Relaxed structures: Zn3SSe2

One point defect at a time was put into Zn3SSe2: Zn vacancy (next to 1 S and 3 Se); Se vacancy (site 2 of 2); S interstitial. The perfect cell has 24 atoms. Its lattice was held, and the atoms relaxed.

A neutral Zn vacancy (next to 1 S and 3 Se) in Zn3SSe2 (P3m1), 24-atom cell, spin-polarized, relaxed in PBE (VASP):
{"group": "P3m1", "cell": {"a": 7.975, "c": 9.775}, "sites": [["S", "1a", 0, 0, 0.9138], ["S", "3d", 0.0006, 0.5003, 0.9169], ["Se", "1b", "1/3", "2/3", 0.5877], ["Se", "1c", "2/3", "1/3", 0.2455], ["Se", "3d", 0.1663, 0.3326, 0.2448], ["Se", "3d", 0.3211, 0.1606, 0.5893], ["Zn", "1b", "1/3", "2/3", 0.334], ["Zn", "1c", "2/3", "1/3", 0.988], ["Zn", "3d", 0.1617, 0.3234, 0.9863], ["Zn", "3d", 0.3334, 0.1667, 0.3397], ["Zn", "3d", 0.5033, 0.0067, 0.6745]]}

A neutral Se vacancy (site 2 of 2) in Zn3SSe2 (P3m1), 24-atom cell, relaxed in PBE (VASP):
23
Lattice="7.9751 0 0 -3.9875 6.9066 0 0 0 9.7754" pbc="T T T"
Zn -0.095 6.848 0.087
Se 5.869 3.412 2.429
Se 2.038 3.539 2.435
Se -0.145 6.715 2.506
Zn -2.454 5.926 3.134
Zn 3.897 2.102 3.241
Zn 3.013 5.837 3.247
Zn -0.019 2.823 3.446
Se -2.034 5.739 5.721
Se 2.013 5.755 5.683
Se -0.025 2.295 5.809
Se 3.958 2.293 5.757
Zn 2.001 1.105 6.621
Zn 5.917 1.103 6.622
Zn -0.009 4.65 6.594
Zn 3.962 4.607 6.638
S 1.933 1.133 9.011
S 5.915 1.101 9.023
S 3.957 4.545 9.021
S -0.039 4.597 8.972
Zn 3.933 6.855 9.34
Zn -1.967 3.416 9.739
Zn 1.901 3.446 9.746

A neutral S interstitial in Zn3SSe2 (P3m1), 24-atom cell, relaxed in PBE (VASP):
25
Lattice="7.9751 0 0 -3.9875 6.9066 0 0 0 9.7754" pbc="T T T"
Zn 0.166 6.727 0.018
Zn 2.152 3.649 0.125
S 2.403 1.299 0.157
Se 0.028 0.006 2.322
Se 5.964 3.461 2.323
Se 0.113 6.888 2.52
Se 2.012 3.595 2.573
Zn -0.013 2.326 3.117
Zn 3.996 2.322 3.243
Zn -1.951 5.752 3.17
Zn 2.113 5.86 3.438
Se -0.085 2.288 5.565
Se -1.949 5.617 5.637
Se 3.985 2.291 5.708
Se 2.027 5.754 5.857
Zn 1.972 1.054 6.214
Zn 5.963 1.161 6.613
Zn 0.053 4.516 6.608
Zn 4.018 4.581 6.601
S 1.105 1.295 8.321
S 5.858 1.156 8.947
S 4.06 4.583 8.94
S 0.077 4.542 8.986
Zn 3.74 6.794 9.604
Zn -1.95 3.418 9.67
